Relaxed structures: CuNiO2

A uniaxial stress strained CuNiO2 along [010]. Positive strain is tensile. Indices refer to the conventional cell of the ordered crystal (Pmmm). On the tetragonal axes of the simpler crystal in which Ni and Cu aren't told apart, [010] is of the type <100>. The atoms and the rest of the lattice relaxed, so that the only stress is the imposed one.

CuNiO2 (Pmmm), relaxed in r2SCAN:
{"group": "Pmmm", "cell": {"a": 2.799, "b": 2.87, "c": 15.181}, "sites": [["Cu", "1d", 0.5, 0, 0.5], ["Cu", "2r", 0, 0.5, 0.3282], ["Ni", "1e", 0, 0.5, 0], ["Ni", "2s", 0.5, 0, 0.1617], ["O", "2q", 0, 0, 0.0804], ["O", "2q", 0, 0, 0.2427], ["O", "2q", 0, 0, 0.4139]]}

CuNiO2 (Pmmm), relaxed in PBEsol:
{"group": "Pmmm", "cell": {"a": 2.799, "b": 2.864, "c": 15.11}, "sites": [["Cu", "1d", 0.5, 0, 0.5], ["Cu", "2r", 0, 0.5, 0.3283], ["Ni", "1e", 0, 0.5, 0], ["Ni", "2s", 0.5, 0, 0.1617], ["O", "2q", 0, 0, 0.0805], ["O", "2q", 0, 0, 0.2428], ["O", "2q", 0, 0, 0.4137]]}

CuNiO2 (Pmmm), -1% uniaxial strain along [010], relaxed in r2SCAN:
{"group": "Pmmm", "cell": {"a": 2.803, "b": 2.842, "c": 15.229}, "sites": [["Cu", "1d", 0.5, 0, 0.5], ["Cu", "2r", 0, 0.5, 0.3283], ["Ni", "1e", 0, 0.5, 0], ["Ni", "2s", 0.5, 0, 0.1616], ["O", "2q", 0, 0, 0.0805], ["O", "2q", 0, 0, 0.2424], ["O", "2q", 0, 0, 0.4141]]}

CuNiO2 (Pmmm), -1% uniaxial strain along [010], relaxed in PBEsol:
{"group": "Pmmm", "cell": {"a": 2.803, "b": 2.836, "c": 15.161}, "sites": [["Cu", "1d", 0.5, 0, 0.5], ["Cu", "2r", 0, 0.5, 0.3283], ["Ni", "1e", 0, 0.5, 0], ["Ni", "2s", 0.5, 0, 0.1616], ["O", "2q", 0, 0, 0.0807], ["O", "2q", 0, 0, 0.2424], ["O", "2q", 0, 0, 0.414]]}

CuNiO2 (Pmmm), -0.5% uniaxial strain along [010], relaxed in r2SCAN:
{"group": "Pmmm", "cell": {"a": 2.801, "b": 2.856, "c": 15.205}, "sites": [["Cu", "1d", 0.5, 0, 0.5], ["Cu", "2r", 0, 0.5, 0.3282], ["Ni", "1e", 0, 0.5, 0], ["Ni", "2s", 0.5, 0, 0.1616], ["O", "2q", 0, 0, 0.0804], ["O", "2q", 0, 0, 0.2426], ["O", "2q", 0, 0, 0.414]]}

CuNiO2 (Pmmm), -0.5% uniaxial strain along [010], relaxed in PBEsol:
{"group": "Pmmm", "cell": {"a": 2.801, "b": 2.85, "c": 15.135}, "sites": [["Cu", "1d", 0.5, 0, 0.5], ["Cu", "2r", 0, 0.5, 0.3283], ["Ni", "1e", 0, 0.5, 0], ["Ni", "2s", 0.5, 0, 0.1617], ["O", "2q", 0, 0, 0.0806], ["O", "2q", 0, 0, 0.2426], ["O", "2q", 0, 0, 0.4139]]}

CuNiO2 (Pmmm), +0.5% uniaxial strain along [010], relaxed in r2SCAN:
{"group": "Pmmm", "cell": {"a": 2.797, "b": 2.885, "c": 15.158}, "sites": [["Cu", "1d", 0.5, 0, 0.5], ["Cu", "2r", 0, 0.5, 0.3282], ["Ni", "1e", 0, 0.5, 0], ["Ni", "2s", 0.5, 0, 0.1617], ["O", "2q", 0, 0, 0.0803], ["O", "2q", 0, 0, 0.2429], ["O", "2q", 0, 0, 0.4138]]}

CuNiO2 (Pmmm), +0.5% uniaxial strain along [010], relaxed in PBEsol:
{"group": "Pmmm", "cell": {"a": 2.797, "b": 2.879, "c": 15.084}, "sites": [["Cu", "1d", 0.5, 0, 0.5], ["Cu", "2r", 0, 0.5, 0.3282], ["Ni", "1e", 0, 0.5, 0], ["Ni", "2s", 0.5, 0, 0.1617], ["O", "2q", 0, 0, 0.0804], ["O", "2q", 0, 0, 0.2429], ["O", "2q", 0, 0, 0.4136]]}

CuNiO2 (Pmmm), +1% uniaxial strain along [010], relaxed in r2SCAN:
{"group": "Pmmm", "cell": {"a": 2.795, "b": 2.899, "c": 15.135}, "sites": [["Cu", "1d", 0.5, 0, 0.5], ["Cu", "2r", 0, 0.5, 0.3282], ["Ni", "1e", 0, 0.5, 0], ["Ni", "2s", 0.5, 0, 0.1617], ["O", "2q", 0, 0, 0.0802], ["O", "2q", 0, 0, 0.2431], ["O", "2q", 0, 0, 0.4137]]}

CuNiO2 (Pmmm), +1% uniaxial strain along [010], relaxed in PBEsol:
{"group": "Pmmm", "cell": {"a": 2.794, "b": 2.893, "c": 15.06}, "sites": [["Cu", "1d", 0.5, 0, 0.5], ["Cu", "2r", 0, 0.5, 0.3282], ["Ni", "1e", 0, 0.5, 0], ["Ni", "2s", 0.5, 0, 0.1617], ["O", "2q", 0, 0, 0.0803], ["O", "2q", 0, 0, 0.2431], ["O", "2q", 0, 0, 0.4135]]}

CuNiO2 (Pmmm), +1% uniaxial strain along [010], other dimensions held, relaxed in r2SCAN:
{"group": "Pmmm", "cell": {"a": 2.799, "b": 2.899, "c": 15.181}, "sites": [["Cu", "1d", 0.5, 0, 0.5], ["Cu", "2r", 0, 0.5, 0.3282], ["Ni", "1e", 0, 0.5, 0], ["Ni", "2s", 0.5, 0, 0.1617], ["O", "2q", 0, 0, 0.0802], ["O", "2q", 0, 0, 0.2429], ["O", "2q", 0, 0, 0.4137]]}

CuNiO2 (Pmmm), +1% uniaxial strain along [010], other dimensions held, relaxed in PBEsol:
{"group": "Pmmm", "cell": {"a": 2.799, "b": 2.893, "c": 15.11}, "sites": [["Cu", "1d", 0.5, 0, 0.5], ["Cu", "2r", 0, 0.5, 0.3282], ["Ni", "1e", 0, 0.5, 0], ["Ni", "2s", 0.5, 0, 0.1617], ["O", "2q", 0, 0, 0.0803], ["O", "2q", 0, 0, 0.243], ["O", "2q", 0, 0, 0.4135]]}
